Relaxed structures: Ca2Au2PSb

Hydrostatic pressure was applied to Ca2Au2PSb. The atoms and the lattice relaxed at each pressure.

Ca2Au2PSb (P3m1), relaxed in HSEsol+SOC (our DFT code):
{"group": "P3m1", "cell": {"a": 4.426, "c": 7.943}, "sites": [["Au", "1a", 0, 0, 0.707], ["Au", "1c", "2/3", "1/3", 0.2253], ["Ca", "1b", "1/3", "2/3", 0.47], ["Ca", "1b", "1/3", "2/3", 0.9979], ["P", "1a", 0, 0, 0.2419], ["Sb", "1c", "2/3", "1/3", 0.7512]]}

Ca2Au2PSb (P3m1), relaxed in WC (SIESTA):
{"group": "P3m1", "cell": {"a": 4.483, "c": 7.654}, "sites": [["Au", "1a", 0, 0, 0.6822], ["Au", "1c", "2/3", "1/3", 0.216], ["Ca", "1b", "1/3", "2/3", 0.471], ["Ca", "1b", "1/3", "2/3", 0.9966], ["P", "1a", 0, 0, 0.2622], ["Sb", "1c", "2/3", "1/3", 0.7652]]}

Ca2Au2PSb (P3m1), at 1 GPa, relaxed in r2SCAN (our DFT code):
{"group": "P3m1", "cell": {"a": 4.462, "c": 7.953}, "sites": [["Au", "1a", 0, 0, 0.7047], ["Au", "1c", "2/3", "1/3", 0.2257], ["Ca", "1b", "1/3", "2/3", 0.4703], ["Ca", "1b", "1/3", "2/3", 0.9983], ["P", "1a", 0, 0, 0.2419], ["Sb", "1c", "2/3", "1/3", 0.7523]]}

Ca2Au2PSb (P3m1), at 1 GPa, relaxed in PBEsol (our DFT code):
{"group": "P3m1", "cell": {"a": 4.438, "c": 7.703}, "sites": [["Au", "1a", 0, 0, 0.6939], ["Au", "1c", "2/3", "1/3", 0.2178], ["Ca", "1b", "1/3", "2/3", 0.4701], ["Ca", "1b", "1/3", "2/3", 0.9972], ["P", "1a", 0, 0, 0.2538], ["Sb", "1c", "2/3", "1/3", 0.7603]]}

Ca2Au2PSb (P3m1), at 1 GPa, relaxed in HSE06 (our DFT code):
{"group": "P3m1", "cell": {"a": 4.468, "c": 7.959}, "sites": [["Au", "1a", 0, 0, 0.707], ["Au", "1c", "2/3", "1/3", 0.2259], ["Ca", "1b", "1/3", "2/3", 0.4699], ["Ca", "1b", "1/3", "2/3", 0.9974], ["P", "1a", 0, 0, 0.2419], ["Sb", "1c", "2/3", "1/3", 0.7511]]}

Ca2Au2PSb (P3m1), at 1 GPa, relaxed in HSEsol+SOC (our DFT code):
{"group": "P3m1", "cell": {"a": 4.415, "c": 7.842}, "sites": [["Au", "1a", 0, 0, 0.7045], ["Au", "1c", "2/3", "1/3", 0.2236], ["Ca", "1b", "1/3", "2/3", 0.4699], ["Ca", "1b", "1/3", "2/3", 0.9975], ["P", "1a", 0, 0, 0.2444], ["Sb", "1c", "2/3", "1/3", 0.7533]]}

Ca2Au2PSb (P3m1), at 2 GPa, relaxed in r2SCAN (our DFT code):
{"group": "P3m1", "cell": {"a": 4.45, "c": 7.865}, "sites": [["Au", "1a", 0, 0, 0.7026], ["Au", "1c", "2/3", "1/3", 0.2243], ["Ca", "1b", "1/3", "2/3", 0.4703], ["Ca", "1b", "1/3", "2/3", 0.9978], ["P", "1a", 0, 0, 0.2441], ["Sb", "1c", "2/3", "1/3", 0.754]]}

Ca2Au2PSb (P3m1), at 2 GPa, relaxed in PBEsol (our DFT code):
{"group": "P3m1", "cell": {"a": 4.431, "c": 7.583}, "sites": [["Au", "1a", 0, 0, 0.6906], ["Au", "1c", "2/3", "1/3", 0.2157], ["Ca", "1b", "1/3", "2/3", 0.4701], ["Ca", "1b", "1/3", "2/3", 0.9966], ["P", "1a", 0, 0, 0.2577], ["Sb", "1c", "2/3", "1/3", 0.7626]]}

Ca2Au2PSb (P3m1), at 2 GPa, relaxed in HSE06 (our DFT code):
{"group": "P3m1", "cell": {"a": 4.456, "c": 7.863}, "sites": [["Au", "1a", 0, 0, 0.7046], ["Au", "1c", "2/3", "1/3", 0.2243], ["Ca", "1b", "1/3", "2/3", 0.4698], ["Ca", "1b", "1/3", "2/3", 0.9971], ["P", "1a", 0, 0, 0.2443], ["Sb", "1c", "2/3", "1/3", 0.7531]]}

Ca2Au2PSb (P3m1), at 2 GPa, relaxed in HSEsol+SOC (our DFT code):
{"group": "P3m1", "cell": {"a": 4.406, "c": 7.74}, "sites": [["Au", "1a", 0, 0, 0.7017], ["Au", "1c", "2/3", "1/3", 0.2217], ["Ca", "1b", "1/3", "2/3", 0.4698], ["Ca", "1b", "1/3", "2/3", 0.9972], ["P", "1a", 0, 0, 0.2472], ["Sb", "1c", "2/3", "1/3", 0.7557]]}

Ca2Au2PSb (P3m1), at 3 GPa, relaxed in r2SCAN (our DFT code):
{"group": "P3m1", "cell": {"a": 4.439, "c": 7.775}, "sites": [["Au", "1a", 0, 0, 0.7005], ["Au", "1c", "2/3", "1/3", 0.2226], ["Ca", "1b", "1/3", "2/3", 0.4703], ["Ca", "1b", "1/3", "2/3", 0.9974], ["P", "1a", 0, 0, 0.2465], ["Sb", "1c", "2/3", "1/3", 0.7558]]}

Ca2Au2PSb (P3m1), at 3 GPa, relaxed in PBEsol (our DFT code):
{"group": "P3m1", "cell": {"a": 4.426, "c": 7.47}, "sites": [["Au", "1a", 0, 0, 0.6873], ["Au", "1c", "2/3", "1/3", 0.2136], ["Ca", "1b", "1/3", "2/3", 0.4701], ["Ca", "1b", "1/3", "2/3", 0.9961], ["P", "1a", 0, 0, 0.2615], ["Sb", "1c", "2/3", "1/3", 0.7647]]}

Ca2Au2PSb (P3m1), at 3 GPa, relaxed in HSE06 (our DFT code):
{"group": "P3m1", "cell": {"a": 4.446, "c": 7.768}, "sites": [["Au", "1a", 0, 0, 0.7022], ["Au", "1c", "2/3", "1/3", 0.2225], ["Ca", "1b", "1/3", "2/3", 0.4697], ["Ca", "1b", "1/3", "2/3", 0.9967], ["P", "1a", 0, 0, 0.2469], ["Sb", "1c", "2/3", "1/3", 0.7552]]}

Ca2Au2PSb (P3m1), at 3 GPa, relaxed in HSEsol+SOC (our DFT code):
{"group": "P3m1", "cell": {"a": 4.397, "c": 7.64}, "sites": [["Au", "1a", 0, 0, 0.6991], ["Au", "1c", "2/3", "1/3", 0.2196], ["Ca", "1b", "1/3", "2/3", 0.4697], ["Ca", "1b", "1/3", "2/3", 0.9967], ["P", "1a", 0, 0, 0.2504], ["Sb", "1c", "2/3", "1/3", 0.7577]]}

Ca2Au2PSb (P3m1), at 4 GPa, relaxed in r2SCAN (our DFT code):
{"group": "P3m1", "cell": {"a": 4.43, "c": 7.688}, "sites": [["Au", "1a", 0, 0, 0.6984], ["Au", "1c", "2/3", "1/3", 0.2209], ["Ca", "1b", "1/3", "2/3", 0.4703], ["Ca", "1b", "1/3", "2/3", 0.997], ["P", "1a", 0, 0, 0.249], ["Sb", "1c", "2/3", "1/3", 0.7576]]}

Ca2Au2PSb (P3m1), at 4 GPa, relaxed in HSE06 (our DFT code):
{"group": "P3m1", "cell": {"a": 4.437, "c": 7.673}, "sites": [["Au", "1a", 0, 0, 0.6996], ["Au", "1c", "2/3", "1/3", 0.2206], ["Ca", "1b", "1/3", "2/3", 0.4696], ["Ca", "1b", "1/3", "2/3", 0.9964], ["P", "1a", 0, 0, 0.2498], ["Sb", "1c", "2/3", "1/3", 0.7572]]}

Ca2Au2PSb (P3m1), at 4 GPa, relaxed in HSEsol+SOC (our DFT code):
{"group": "P3m1", "cell": {"a": 4.391, "c": 7.535}, "sites": [["Au", "1a", 0, 0, 0.6958], ["Au", "1c", "2/3", "1/3", 0.2173], ["Ca", "1b", "1/3", "2/3", 0.4696], ["Ca", "1b", "1/3", "2/3", 0.9962], ["P", "1a", 0, 0, 0.2541], ["Sb", "1c", "2/3", "1/3", 0.7601]]}

Ca2Au2PSb (P3m1), at 4 GPa, relaxed in WC (SIESTA):
{"group": "P3m1", "cell": {"a": 4.457, "c": 7.266}, "sites": [["Au", "1a", 0, 0, 0.6723], ["Au", "1c", "2/3", "1/3", 0.2095], ["Ca", "1b", "1/3", "2/3", 0.471], ["Ca", "1b", "1/3", "2/3", 0.9956], ["P", "1a", 0, 0, 0.2733], ["Sb", "1c", "2/3", "1/3", 0.7715]]}
